Relaxed structures: Cr3Ru

In Cr3Ru, one Cr atom in 24 (13-fold site) was replaced by Cu or W. All runs used one cell of 32 atoms, in which the atoms and the lattice relaxed.

Cr3Ru (P4/mmm), spin-polarized, relaxed in PBEsol:
{"group": "P4/mmm", "cell": {"a": 2.841, "c": 5.855}, "sites": [["Cr", "1a", 0, 0, 0], ["Cr", "2h", 0.5, 0.5, 0.2289], ["Ru", "1b", 0, 0, 0.5]]}

Cu substituting for Cr (13-fold site) in Cr3Ru (P4/mmm), 1 in 24, spin-polarized, relaxed in PBEsol:
{"group": "I4mm", "cell": {"a": 8.034, "c": 11.694}, "sites": [["Cr", "2a", 0, 0, 0.3818], ["Cr", "2a", 0, 0, 0.609], ["Cr", "2a", 0, 0, 0.8914], ["Cr", "4b", 0, 0.5, 0.116], ["Cr", "4b", 0, 0.5, 0.3819], ["Cr", "8c", 0.2476, 0.2476, 0.1146], ["Cr", "8c", 0.2499, 0.2499, 0.8854], ["Cr", "8d", 0, 0.25, 0.5008], ["Cr", "8d", 0, 0.2536, 0.9983], ["Cu", "2a", 0, 0, 0.1176], ["Ru", "8d", 0, 0.2432, 0.7491], ["Ru", "8d", 0, 0.2531, 0.2529]]}

W substituting for Cr (13-fold site) in Cr3Ru (P4/mmm), 1 in 24, spin-polarized, relaxed in PBEsol:
{"group": "I4mm", "cell": {"a": 8.072, "c": 11.764}, "sites": [["Cr", "2a", 0, 0, 0.3851], ["Cr", "2a", 0, 0, 0.6171], ["Cr", "2a", 0, 0, 0.8829], ["Cr", "4b", 0, 0.5, 0.1129], ["Cr", "4b", 0, 0.5, 0.3896], ["Cr", "8c", 0.2465, 0.2465, 0.6137], ["Cr", "8c", 0.2491, 0.2491, 0.3853], ["Cr", "8d", 0, 0.2485, 0.4993], ["Cr", "8d", 0, 0.2526, 0.9975], ["Ru", "8d", 0, 0.254, 0.75], ["Ru", "8d", 0, 0.2604, 0.2509], ["W", "2a", 0, 0, 0.1229]]}
